Relaxed structures: In2AlN3

One point defect at a time was put into In2AlN3: N vacancy (site 2 of 6); Al vacancy (site 1 of 2); In vacancy (site 3 of 4). The perfect cell has 36 atoms. Its lattice was held, and the atoms relaxed.

In2AlN3 (P3m1), relaxed in r2SCAN (VASP):
{"group": "P3m1", "cell": {"a": 3.39, "c": 16.689}, "sites": [["Al", "1c", "2/3", "1/3", 0.3363], ["Al", "1c", "2/3", "1/3", 0.6589], ["In", "1b", "1/3", "2/3", 0.1766], ["In", "1b", "1/3", "2/3", 0.499], ["In", "1b", "1/3", "2/3", 0.8216], ["In", "1c", "2/3", "1/3", 0.9993], ["N", "1b", "1/3", "2/3", 0.0477], ["N", "1b", "1/3", "2/3", 0.3678], ["N", "1b", "1/3", "2/3", 0.6903], ["N", "1c", "2/3", "1/3", 0.2248], ["N", "1c", "2/3", "1/3", 0.5474], ["N", "1c", "2/3", "1/3", 0.8703]]}

In2AlN3 (P3m1), relaxed in PBEsol (VASP):
{"group": "P3m1", "cell": {"a": 3.385, "c": 16.654}, "sites": [["Al", "1c", "2/3", "1/3", 0.3406], ["Al", "1c", "2/3", "1/3", 0.6635], ["In", "1b", "1/3", "2/3", 0.1783], ["In", "1b", "1/3", "2/3", 0.5012], ["In", "1b", "1/3", "2/3", 0.8237], ["In", "1c", "2/3", "1/3", 0.0008], ["N", "1b", "1/3", "2/3", 0.3093], ["N", "1b", "1/3", "2/3", 0.6321], ["N", "1b", "1/3", "2/3", 0.9525], ["N", "1c", "2/3", "1/3", 0.1296], ["N", "1c", "2/3", "1/3", 0.4528], ["N", "1c", "2/3", "1/3", 0.7757]]}

A neutral N vacancy (site 2 of 6) in In2AlN3 (P3m1), 36-atom cell, spin-polarized, relaxed in r2SCAN (VASP):
{"group": "P31m", "cell": {"a": 5.872, "c": 16.689}, "sites": [["Al", "1a", 0, 0, 0.3414], ["Al", "1a", 0, 0, 0.6633], ["Al", "2b", "1/3", "2/3", 0.3398], ["Al", "2b", "1/3", "2/3", 0.6631], ["In", "1a", 0, 0, 0.9984], ["In", "2b", "1/3", "2/3", 0.0032], ["In", "3c", 0, 0.6661, 0.5004], ["In", "3c", 0, 0.6661, 0.8231], ["In", "3c", 0, 0.6917, 0.1778], ["N", "1a", 0, 0, 0.4528], ["N", "1a", 0, 0, 0.7752], ["N", "2b", "1/3", "2/3", 0.1332], ["N", "2b", "1/3", "2/3", 0.4516], ["N", "2b", "1/3", "2/3", 0.7749], ["N", "3c", 0, 0.6647, 0.9531], ["N", "3c", 0, 0.6664, 0.6318], ["N", "3c", 0, 0.6673, 0.3096]]}

A neutral N vacancy (site 2 of 6) in In2AlN3 (P3m1), 36-atom cell, spin-polarized, relaxed in PBEsol (VASP) (doubtful):
{"group": "P31m", "cell": {"a": 5.863, "c": 16.654}, "sites": [["Al", "1a", 0, 0, 0.3369], ["Al", "1a", 0, 0, 0.6591], ["Al", "2b", "1/3", "2/3", 0.337], ["Al", "2b", "1/3", "2/3", 0.6609], ["In", "1a", 0, 0, 0.0025], ["In", "2b", "1/3", "2/3", 0.9965], ["In", "3c", 0, 0.3072, 0.8223], ["In", "3c", 0, 0.3338, 0.1765], ["In", "3c", 0, 0.334, 0.4994], ["N", "1a", 0, 0, 0.2243], ["N", "1a", 0, 0, 0.547], ["N", "2b", "1/3", "2/3", 0.2246], ["N", "2b", "1/3", "2/3", 0.5484], ["N", "2b", "1/3", "2/3", 0.8669], ["N", "3c", 0, 0.3326, 0.6908], ["N", "3c", 0, 0.3336, 0.3682], ["N", "3c", 0, 0.3356, 0.0463]]}

A neutral Al vacancy (site 1 of 2) in In2AlN3 (P3m1), 36-atom cell, spin-polarized, relaxed in r2SCAN (VASP):
{"group": "P31m", "cell": {"a": 5.872, "c": 16.689}, "sites": [["Al", "1a", 0, 0, 0.663], ["Al", "2b", "1/3", "2/3", 0.3413], ["Al", "2b", "1/3", "2/3", 0.6655], ["In", "1a", 0, 0, 0.0042], ["In", "2b", "1/3", "2/3", 0.9984], ["In", "3c", 0, 0.6547, 0.5025], ["In", "3c", 0, 0.6596, 0.1777], ["In", "3c", 0, 0.6691, 0.8238], ["N", "1a", 0, 0, 0.135], ["N", "1a", 0, 0, 0.4741], ["N", "1a", 0, 0, 0.7739], ["N", "2b", "1/3", "2/3", 0.1252], ["N", "2b", "1/3", "2/3", 0.4527], ["N", "2b", "1/3", "2/3", 0.7765], ["N", "3c", 0, 0.5631, 0.3006], ["N", "3c", 0, 0.6638, 0.6336], ["N", "3c", 0, 0.671, 0.9518]]}

A neutral Al vacancy (site 1 of 2) in In2AlN3 (P3m1), 36-atom cell, spin-polarized, relaxed in PBEsol (VASP) (doubtful):
{"group": "P31m", "cell": {"a": 5.863, "c": 16.654}, "sites": [["Al", "1a", 0, 0, 0.3389], ["Al", "2b", "1/3", "2/3", 0.335], ["Al", "2b", "1/3", "2/3", 0.6597], ["In", "1a", 0, 0, 0.9937], ["In", "2b", "1/3", "2/3", 0.0018], ["In", "3c", 0, 0.3299, 0.1763], ["In", "3c", 0, 0.3428, 0.821], ["In", "3c", 0, 0.3454, 0.4976], ["N", "1a", 0, 0, 0.2266], ["N", "1a", 0, 0, 0.5208], ["N", "1a", 0, 0, 0.8634], ["N", "2b", "1/3", "2/3", 0.2229], ["N", "2b", "1/3", "2/3", 0.547], ["N", "2b", "1/3", "2/3", 0.876], ["N", "3c", 0, 0.3274, 0.0483], ["N", "3c", 0, 0.3376, 0.3659], ["N", "3c", 0, 0.4639, 0.7017]]}

A neutral In vacancy (site 3 of 4) in In2AlN3 (P3m1), 36-atom cell, spin-polarized, relaxed in r2SCAN (VASP):
{"group": "P31m", "cell": {"a": 5.872, "c": 16.689}, "sites": [["Al", "3c", 0, 0.3279, 0.3402], ["Al", "3c", 0, 0.3366, 0.6635], ["In", "1a", 0, 0, 0.1772], ["In", "1a", 0, 0, 0.8228], ["In", "2b", "1/3", "2/3", 0.178], ["In", "2b", "1/3", "2/3", 0.5034], ["In", "2b", "1/3", "2/3", 0.8234], ["In", "3c", 0, 0.3332, 0.0003], ["N", "1a", 0, 0, 0.3082], ["N", "1a", 0, 0, 0.6421], ["N", "1a", 0, 0, 0.9518], ["N", "2b", "1/3", "2/3", 0.3089], ["N", "2b", "1/3", "2/3", 0.6332], ["N", "2b", "1/3", "2/3", 0.9521], ["N", "3c", 0, 0.3338, 0.129], ["N", "3c", 0, 0.3341, 0.7753], ["N", "3c", 0, 0.3442, 0.4513]]}

A neutral In vacancy (site 3 of 4) in In2AlN3 (P3m1), 36-atom cell, spin-polarized, relaxed in PBEsol (VASP):
{"group": "P31m", "cell": {"a": 5.863, "c": 16.654}, "sites": [["Al", "3c", 0, 0.6652, 0.337], ["Al", "3c", 0, 0.6709, 0.6601], ["In", "1a", 0, 0, 0.1774], ["In", "1a", 0, 0, 0.8227], ["In", "2b", "1/3", "2/3", 0.1763], ["In", "2b", "1/3", "2/3", 0.4965], ["In", "2b", "1/3", "2/3", 0.8223], ["In", "3c", 0, 0.6671, 0.9998], ["N", "1a", 0, 0, 0.0482], ["N", "1a", 0, 0, 0.3573], ["N", "1a", 0, 0, 0.6919], ["N", "2b", "1/3", "2/3", 0.0476], ["N", "2b", "1/3", "2/3", 0.3668], ["N", "2b", "1/3", "2/3", 0.6917], ["N", "3c", 0, 0.6543, 0.5485], ["N", "3c", 0, 0.6654, 0.2241], ["N", "3c", 0, 0.6664, 0.871]]}
